Relaxed structures: Ta4TiC5

In Ta4TiC5, one Ta atom in 16 (site 2 of 2) was replaced by V or Hf. All runs used one cell of 40 atoms, in which the atoms and the lattice relaxed.

Ta4TiC5 (R-3m), relaxed in r2SCAN+SOC:
{"group": "R-3m", "cell": {"a": 3.14, "c": 38.357}, "sites": [["C", "3b", 0, 0, 0.5], ["C", "6c", 0, 0, 0.0994], ["C", "6c", 0, 0, 0.3007], ["Ta", "6c", 0, 0, 0.2002], ["Ta", "6c", 0, 0, 0.3988], ["Ti", "3a", 0, 0, 0]]}

Ta4TiC5 (R-3m), relaxed in HSE03:
{"group": "R-3m", "cell": {"a": 3.132, "c": 38.245}, "sites": [["C", "3b", 0, 0, 0.5], ["C", "6c", 0, 0, 0.0993], ["C", "6c", 0, 0, 0.301], ["Ta", "6c", 0, 0, 0.2003], ["Ta", "6c", 0, 0, 0.3988], ["Ti", "3a", 0, 0, 0]]}

V substituting for Ta (site 2 of 2) in Ta4TiC5 (R-3m), 1 in 16, relaxed in r2SCAN:
{"group": "R3m", "cell": {"a": 6.267, "c": 38.258}, "sites": [["C", "3a", 0, 0, 0.0996], ["C", "3a", 0, 0, 0.3005], ["C", "3a", 0, 0, 0.5002], ["C", "3a", 0, 0, 0.6993], ["C", "3a", 0, 0, 0.9005], ["C", "9b", 0.0007, 0.5004, 0.3004], ["C", "9b", 0.0025, 0.5013, 0.9001], ["C", "9b", 0.1667, 0.3335, 0.0325], ["C", "9b", 0.1671, 0.3341, 0.4331], ["C", "9b", 0.1679, 0.3358, 0.8339], ["Ta", "3a", 0, 0, 0.3993], ["Ta", "3a", 0, 0, 0.6017], ["Ta", "3a", 0, 0, 0.7996], ["Ta", "9b", 0.0039, 0.5019, 0.8006], ["Ta", "9b", 0.1667, 0.3335, 0.5336], ["Ta", "9b", 0.1673, 0.3346, 0.732], ["Ta", "9b", 0.168, 0.336, 0.9337], ["Ti", "3a", 0, 0, 0.9996], ["Ti", "9b", 0.0014, 0.5007, 0], ["V", "3a", 0, 0, 0.1996]]}

V substituting for Ta (site 2 of 2) in Ta4TiC5 (R-3m), 1 in 16, relaxed in PBEsol:
{"group": "R3m", "cell": {"a": 6.231, "c": 38.032}, "sites": [["C", "3a", 0, 0, 0.0995], ["C", "3a", 0, 0, 0.3008], ["C", "3a", 0, 0, 0.5002], ["C", "3a", 0, 0, 0.699], ["C", "3a", 0, 0, 0.9006], ["C", "9b", 0.0008, 0.5004, 0.3007], ["C", "9b", 0.0039, 0.5019, 0.9], ["C", "9b", 0.1667, 0.3334, 0.0322], ["C", "9b", 0.1671, 0.3341, 0.433], ["C", "9b", 0.1686, 0.3371, 0.8341], ["Ta", "3a", 0, 0, 0.3991], ["Ta", "3a", 0, 0, 0.6015], ["Ta", "3a", 0, 0, 0.7998], ["Ta", "9b", 0.0031, 0.5015, 0.8005], ["Ta", "9b", 0.1667, 0.3335, 0.5337], ["Ta", "9b", 0.1671, 0.3342, 0.732], ["Ta", "9b", 0.1677, 0.3355, 0.9339], ["Ti", "3a", 0, 0, 0.9997], ["Ti", "9b", 0.0011, 0.5006, 0], ["V", "3a", 0, 0, 0.1998]]}

V substituting for Ta (site 2 of 2) in Ta4TiC5 (R-3m), 1 in 16, relaxed in r2SCAN+SOC:
{"group": "R3m", "cell": {"a": 6.264, "c": 38.252}, "sites": [["C", "3a", 0, 0, 0.0995], ["C", "3a", 0, 0, 0.3007], ["C", "3a", 0, 0, 0.4998], ["C", "3a", 0, 0, 0.6995], ["C", "3a", 0, 0, 0.9004], ["C", "9b", 0.0001, 0.5001, 0.3008], ["C", "9b", 0.0008, 0.5004, 0.9003], ["C", "9b", 0.0024, 0.5012, 0.4994], ["C", "9b", 0.167, 0.3341, 0.0329], ["C", "9b", 0.1679, 0.3359, 0.4333], ["Ta", "3a", 0, 0, 0.2004], ["Ta", "3a", 0, 0, 0.3984], ["Ta", "3a", 0, 0, 0.6007], ["Ta", "9b", 0.0002, 0.5001, 0.7997], ["Ta", "9b", 0.0012, 0.5006, 0.6013], ["Ta", "9b", 0.0026, 0.5013, 0.3996], ["Ta", "9b", 0.1686, 0.3371, 0.5327], ["Ti", "3a", 0, 0, 0.0004], ["Ti", "9b", 0.1673, 0.3347, 0.3333], ["V", "3a", 0, 0, 0.8004]]}

V substituting for Ta (site 2 of 2) in Ta4TiC5 (R-3m), 1 in 16, relaxed in HSE06:
{"group": "R3m", "cell": {"a": 6.243, "c": 38.114}, "sites": [["C", "3a", 0, 0, 0.0994], ["C", "3a", 0, 0, 0.301], ["C", "3a", 0, 0, 0.4998], ["C", "3a", 0, 0, 0.6993], ["C", "3a", 0, 0, 0.9005], ["C", "9b", 0.0002, 0.5001, 0.3011], ["C", "9b", 0.001, 0.5005, 0.9003], ["C", "9b", 0.0025, 0.5013, 0.4993], ["C", "9b", 0.1671, 0.3342, 0.0327], ["C", "9b", 0.168, 0.336, 0.4333], ["Ta", "3a", 0, 0, 0.2003], ["Ta", "3a", 0, 0, 0.3984], ["Ta", "3a", 0, 0, 0.6007], ["Ta", "9b", 0.0003, 0.5002, 0.7996], ["Ta", "9b", 0.0014, 0.5007, 0.6012], ["Ta", "9b", 0.0026, 0.5013, 0.3997], ["Ta", "9b", 0.1688, 0.3376, 0.5328], ["Ti", "3a", 0, 0, 0.0004], ["Ti", "9b", 0.1674, 0.3347, 0.3333], ["V", "3a", 0, 0, 0.8005]]}

V substituting for Ta (site 2 of 2) in Ta4TiC5 (R-3m), 1 in 16, relaxed in HSE03:
{"group": "R3m", "cell": {"a": 6.246, "c": 38.133}, "sites": [["C", "3a", 0, 0, 0.0995], ["C", "3a", 0, 0, 0.3007], ["C", "3a", 0, 0, 0.5002], ["C", "3a", 0, 0, 0.699], ["C", "3a", 0, 0, 0.9005], ["C", "9b", 0.0008, 0.5004, 0.3007], ["C", "9b", 0.0029, 0.5015, 0.9001], ["C", "9b", 0.1667, 0.3335, 0.0322], ["C", "9b", 0.1671, 0.3342, 0.433], ["C", "9b", 0.1681, 0.3361, 0.834], ["Ta", "3a", 0, 0, 0.3993], ["Ta", "3a", 0, 0, 0.6015], ["Ta", "3a", 0, 0, 0.7997], ["Ta", "9b", 0.0039, 0.502, 0.8005], ["Ta", "9b", 0.1668, 0.3336, 0.5337], ["Ta", "9b", 0.1673, 0.3346, 0.7321], ["Ta", "9b", 0.1679, 0.3359, 0.9337], ["Ti", "3a", 0, 0, 0.9996], ["Ti", "9b", 0.0013, 0.5007, 0], ["V", "3a", 0, 0, 0.1997]]}

Hf substituting for Ta (site 2 of 2) in Ta4TiC5 (R-3m), 1 in 16, relaxed in r2SCAN:
{"group": "R3m", "cell": {"a": 6.293, "c": 38.446}, "sites": [["C", "3a", 0, 0, 0.0993], ["C", "3a", 0, 0, 0.3007], ["C", "3a", 0, 0, 0.5001], ["C", "3a", 0, 0, 0.6991], ["C", "3a", 0, 0, 0.9008], ["C", "9b", 0.0001, 0.5, 0.3007], ["C", "9b", 0.0007, 0.5004, 0.699], ["C", "9b", 0.0043, 0.5021, 0.0988], ["C", "9b", 0.1669, 0.3339, 0.2342], ["C", "9b", 0.1686, 0.3372, 0.8339], ["Hf", "3a", 0, 0, 0.7997], ["Ta", "3a", 0, 0, 0.2008], ["Ta", "3a", 0, 0, 0.3983], ["Ta", "3a", 0, 0, 0.6012], ["Ta", "9b", 0.0007, 0.5003, 0.2004], ["Ta", "9b", 0.1667, 0.3334, 0.1331], ["Ta", "9b", 0.1668, 0.3336, 0.9346], ["Ta", "9b", 0.1668, 0.3337, 0.7319], ["Ti", "3a", 0, 0, 0.0001], ["Ti", "9b", 0.0001, 0.5001, 0.9999]]}

Hf substituting for Ta (site 2 of 2) in Ta4TiC5 (R-3m), 1 in 16, relaxed in PBEsol:
{"group": "R3m", "cell": {"a": 6.259, "c": 38.213}, "sites": [["C", "3a", 0, 0, 0.0992], ["C", "3a", 0, 0, 0.301], ["C", "3a", 0, 0, 0.5001], ["C", "3a", 0, 0, 0.6988], ["C", "3a", 0, 0, 0.9009], ["C", "9b", 0, 0.5, 0.301], ["C", "9b", 0.0006, 0.5003, 0.6988], ["C", "9b", 0.0042, 0.5021, 0.0987], ["C", "9b", 0.1669, 0.3338, 0.2343], ["C", "9b", 0.1685, 0.3371, 0.8338], ["Hf", "3a", 0, 0, 0.7997], ["Ta", "3a", 0, 0, 0.2008], ["Ta", "3a", 0, 0, 0.3981], ["Ta", "3a", 0, 0, 0.6013], ["Ta", "9b", 0.0005, 0.5003, 0.2004], ["Ta", "9b", 0.1667, 0.3334, 0.1331], ["Ta", "9b", 0.1667, 0.3335, 0.9348], ["Ta", "9b", 0.1668, 0.3336, 0.7318], ["Ti", "3a", 0, 0, 0.0001], ["Ti", "9b", 0.0001, 0.5, 0.9999]]}

Hf substituting for Ta (site 2 of 2) in Ta4TiC5 (R-3m), 1 in 16, relaxed in r2SCAN+SOC:
{"group": "R3m", "cell": {"a": 6.29, "c": 38.436}, "sites": [["C", "3a", 0, 0, 0.0992], ["C", "3a", 0, 0, 0.3009], ["C", "3a", 0, 0, 0.4999], ["C", "3a", 0, 0, 0.6993], ["C", "3a", 0, 0, 0.9007], ["C", "9b", 0.0005, 0.5003, 0.0991], ["C", "9b", 0.0038, 0.5019, 0.4995], ["C", "9b", 0.1667, 0.3334, 0.0326], ["C", "9b", 0.167, 0.334, 0.6343], ["C", "9b", 0.1688, 0.3375, 0.2345], ["Hf", "3a", 0, 0, 0.2003], ["Ta", "3a", 0, 0, 0.3989], ["Ta", "3a", 0, 0, 0.6017], ["Ta", "3a", 0, 0, 0.7992], ["Ta", "9b", 0.0001, 0.5, 0.2002], ["Ta", "9b", 0.0002, 0.5001, 0.3987], ["Ta", "9b", 0.0003, 0.5002, 0.6014], ["Ta", "9b", 0.167, 0.334, 0.1329], ["Ti", "3a", 0, 0, 0.9999], ["Ti", "9b", 0.1667, 0.3335, 0.3334]]}

Hf substituting for Ta (site 2 of 2) in Ta4TiC5 (R-3m), 1 in 16, relaxed in HSE06:
{"group": "R3m", "cell": {"a": 6.271, "c": 38.32}, "sites": [["C", "3a", 0, 0, 0.0991], ["C", "3a", 0, 0, 0.3012], ["C", "3a", 0, 0, 0.4999], ["C", "3a", 0, 0, 0.699], ["C", "3a", 0, 0, 0.9008], ["C", "9b", 0.0005, 0.5003, 0.099], ["C", "9b", 0.0041, 0.5021, 0.4994], ["C", "9b", 0.1667, 0.3334, 0.0323], ["C", "9b", 0.167, 0.3341, 0.6346], ["C", "9b", 0.1689, 0.3377, 0.2346], ["Hf", "3a", 0, 0, 0.2003], ["Ta", "3a", 0, 0, 0.3989], ["Ta", "3a", 0, 0, 0.6018], ["Ta", "3a", 0, 0, 0.799], ["Ta", "9b", 0.0001, 0.5001, 0.2003], ["Ta", "9b", 0.0003, 0.5001, 0.3988], ["Ta", "9b", 0.0004, 0.5002, 0.6014], ["Ta", "9b", 0.167, 0.3341, 0.1328], ["Ti", "3a", 0, 0, 0.9999], ["Ti", "9b", 0.1667, 0.3335, 0.3334]]}

Hf substituting for Ta (site 2 of 2) in Ta4TiC5 (R-3m), 1 in 16, relaxed in HSE03:
{"group": "R3m", "cell": {"a": 6.274, "c": 38.336}, "sites": [["C", "3a", 0, 0, 0.0992], ["C", "3a", 0, 0, 0.301], ["C", "3a", 0, 0, 0.5001], ["C", "3a", 0, 0, 0.6988], ["C", "3a", 0, 0, 0.9009], ["C", "9b", 0.0001, 0.5, 0.301], ["C", "9b", 0.0007, 0.5004, 0.6987], ["C", "9b", 0.0044, 0.5022, 0.0987], ["C", "9b", 0.1669, 0.3339, 0.2343], ["C", "9b", 0.1687, 0.3374, 0.8339], ["Hf", "3a", 0, 0, 0.7997], ["Ta", "3a", 0, 0, 0.2009], ["Ta", "3a", 0, 0, 0.3982], ["Ta", "3a", 0, 0, 0.6011], ["Ta", "9b", 0.0007, 0.5004, 0.2006], ["Ta", "9b", 0.1667, 0.3334, 0.133], ["Ta", "9b", 0.1668, 0.3336, 0.9346], ["Ta", "9b", 0.1668, 0.3337, 0.7319], ["Ti", "3a", 0, 0, 0.0001], ["Ti", "9b", 0.0001, 0.5001, 0.9999]]}
